Crystal record: Eu3AlO4F (I4/mcm)

The starting structure is that of Sr3AlO4F (I4/mcm), with Sr replaced by Eu.

Method
VASP relaxed the atoms and the lattice in PBE+U, with PBE PAW potentials (O, F, Al, Eu), a 520 eV cutoff, Gaussian smearing of 0.05 eV, U = 6 eV on Eu f and 5×5×5 k-points along the computed cell's own vectors. The spins are collinear and spin–orbit coupling is left out, so no moment has an orbital part. An atom's moment is the part within a sphere round it, so the atoms' moments needn't add up to the cell's. In a test, a search of spin orders like the one below ended with antiparallel spins for three in four known antiferromagnets, and with parallel ones for seven in eight ferromagnets.

Computing times, on virtual CPUs of a shared server
Method | k-points | Work | Runs | Total CPU time
PBE+U (VASP) | 5×5×5 | 1 cell of 18 atoms, relaxed | 5 | 15 h
A total includes any relaxation, mostly from another method's geometry, and further runs for band edges, spin states, other properties or references, whose cells and meshes can differ.

The PBE+U formation energy is against the pure elements, each relaxed by the same method. It includes the fitted corrections of Wang et al. (2021) that the Materials Project uses: −0.687 eV for each O and −0.462 eV for each F. In a test on known compounds, such values lay typically 0.05 eV per atom from measured enthalpies, and over 0.18 in one case of ten. It doesn't show whether the crystal is stable against other compounds.

Results
Net spin moment of the 18-atom cell: PBE+U gives 42.00 μB
Formation energy: PBE+U gives −3.375 eV/atom
Volume: PBE+U gives 14.58 Å³ per atom

In PBE+U the state given has parallel spins, and a gap at the computed k-points. Its spins started with sizes of 7 μB on Eu. The crystal was first relaxed from a start with parallel spins, and two other patterns of signs were then tried at that geometry. The first state is the one given. The nearest other had antiparallel spins that don't cancel, with a net moment of 28.00 μB for this cell, and lay 2 meV per atom of Eu above it. So small a difference leaves the true order open. The relaxation kept the symmetry of the atoms and their starting spins. Any distortions of under 0.02 Å were then averaged out.

Structure
The crystal is tetragonal, I4/mcm (No. 140), with a = 6.828 Å, c = 11.257 Å. These and the sites are of the conventional cell, and the computed one has 18 atoms.

Element | Site | Position | Spin moment in PBE+U (μB)
O | 16l | 0.3572, 0.1428, 0.1484 | −0.04
F | 4c | 0, 0, 0 | −0.02
Al | 4b | 0, 1/2, 1/4 | 0.00
Eu | 8h | 0.1681, 0.3319, 0 | 6.74
Eu | 4a | 0, 0, 1/4 | 6.74